Crystal record: CaZr2Ni2 (I4/mmm)

CaZr2Ni2 was derived from CaHf2Ir2 (I4/mmm) by replacing Hf by Zr, then replacing Ir by Ni.

How was it computed?
r2SCAN: meta-GGA DFT (our DFT code), gave the structure
HSE06: hybrid DFT (our DFT code), relaxed for itself
PBEsol: plane-wave DFT (our DFT code), relaxed for itself
PET-OMat-S: machine-learned potential, relaxed for itself

Computing times, on virtual CPUs of a shared AMD EPYC server
Method | k-points | One run
r2SCAN (our DFT code) | 9×9×9 | 34 s on 1 CPU
PBEsol (our DFT code) | 9×9×9 | 30 s on 1 CPU
r2SCAN+rVV10 (our DFT code) | 9×9×9 | 23 s on 1 CPU
r2SCAN-L (VASP) | 9×9×9 | not given
HISS (our DFT code) | 7×7×7 | 41 s on 4 CPUs
HSE06 (our DFT code) | 7×7×7 | 42 s on 4 CPUs
PET-OMat-S | n/a | under 1 s on 1 CPU
PBEsol+DMFT (w2dynamics) | 10×10×10 | not given
One run is the wall time to compute the 5-atom cell from scratch, at fixed geometry with those k-points, plus any analysis of its bands, orbitals and charges, which differs between methods. DMFT's k-points and times are for primitive cells, which can have fewer atoms, and one run covers its bands and all the iterations of its loop.

The properties listed below are for a state with no moment on Ni. HSE06 tends to make a metal's bands too wide and its moments too large, so a GGA is often nearer to measurement. The density of states is a broadened average over interpolated bands, and can be 20% or more from the value at the Fermi level itself.

Where are the atoms?
The crystal is tetragonal (I4/mmm). Its primitive cell in POSCAR format:
CaZr2Ni2
1.0
0.0002 -4.5337 0
-4.5337 -0.0002 0
2.2667 2.2669 -4.9091
Ca Zr Ni
1 2 2
Direct
0 0 0
0.25 0.75 0.5
0.75 0.25 0.5
0.617 0.617 0.234
0.383 0.383 0.766

What does the calculation predict?
Property | r2SCAN | HSE06 | PBEsol | PET-OMat-S
Formation energy (eV/atom) | −0.156 | −0.112 | −0.161 | −0.173
Volume per atom (Å³) | 20.18 | 20.24 | 19.71 | 20.54
Bulk modulus (GPa) | n/a | 87 | 93 | 84
Density of states at E_F (states/eV per atom) | 0.45 | 0.34 | 0.57 | n/a
Shear modulus (GPa) | n/a | 38 | 36 | 33
Debye temperature from elasticity (K) | n/a | 318 | 310 | 300
Highest phonon at Γ (cm⁻¹) | 260 | 248 | 257 | 245

It has no band gap in r2SCAN, and the states at the Fermi level are mainly Zr d and Ni d. It has none in HISS or HSE06 either. Dynamical mean-field theory (PBEsol+DMFT in w2dynamics; U = 8.5 eV and J = 0.93 eV on Ni d) describes the paramagnet at 600 K. Such results depend on U and J. The paramagnet is a Fermi liquid. It has a mass enhancement of 1.1 and no large unscreened d moment.

What is known of its stability?
At 0 K, r2SCAN finds no imaginary vibration at the zone centre.